Relaxed structures: SnSiO4

Hydrostatic pressure was applied to SnSiO4. The atoms and the lattice relaxed at each pressure.

SnSiO4 (Pmmm), unstable to distortion according to a learned potential, relaxed in PBE (VASP):
{"group": "Pmmm", "cell": {"a": 2.972, "b": 6.431, "c": 6.551}, "sites": [["O", "2o", 0.5, 0.1739, 0], ["O", "2p", 0.5, 0.28, 0.5], ["O", "2q", 0, 0, 0.3114], ["O", "2r", 0, 0.5, 0.1986], ["Si", "1a", 0, 0, 0], ["Si", "1d", 0.5, 0, 0.5], ["Sn", "1f", 0.5, 0.5, 0], ["Sn", "1g", 0, 0.5, 0.5]]}

SnSiO4 (Pmmm), at 5 GPa, relaxed in PBE (VASP):
{"group": "Pmmm", "cell": {"a": 2.961, "b": 6.371, "c": 6.484}, "sites": [["O", "2o", 0.5, 0.1745, 0], ["O", "2p", 0.5, 0.2792, 0.5], ["O", "2q", 0, 0, 0.3095], ["O", "2r", 0, 0.5, 0.1989], ["Si", "1a", 0, 0, 0], ["Si", "1d", 0.5, 0, 0.5], ["Sn", "1f", 0.5, 0.5, 0], ["Sn", "1g", 0, 0.5, 0.5]]}

SnSiO4 (Pmmm), at 10 GPa, relaxed in PBE (VASP):
{"group": "Pmmm", "cell": {"a": 2.95, "b": 6.319, "c": 6.428}, "sites": [["O", "2o", 0.5, 0.1749, 0], ["O", "2p", 0.5, 0.2785, 0.5], ["O", "2q", 0, 0, 0.3082], ["O", "2r", 0, 0.5, 0.1992], ["Si", "1a", 0, 0, 0], ["Si", "1d", 0.5, 0, 0.5], ["Sn", "1f", 0.5, 0.5, 0], ["Sn", "1g", 0, 0.5, 0.5]]}

SnSiO4 (Pmmm), at 20 GPa, relaxed in PBE (VASP):
{"group": "Pmmm", "cell": {"a": 2.927, "b": 6.234, "c": 6.335}, "sites": [["O", "2o", 0.5, 0.1755, 0], ["O", "2p", 0.5, 0.2777, 0.5], ["O", "2q", 0, 0, 0.3062], ["O", "2r", 0, 0.5, 0.1995], ["Si", "1a", 0, 0, 0], ["Si", "1d", 0.5, 0, 0.5], ["Sn", "1f", 0.5, 0.5, 0], ["Sn", "1g", 0, 0.5, 0.5]]}
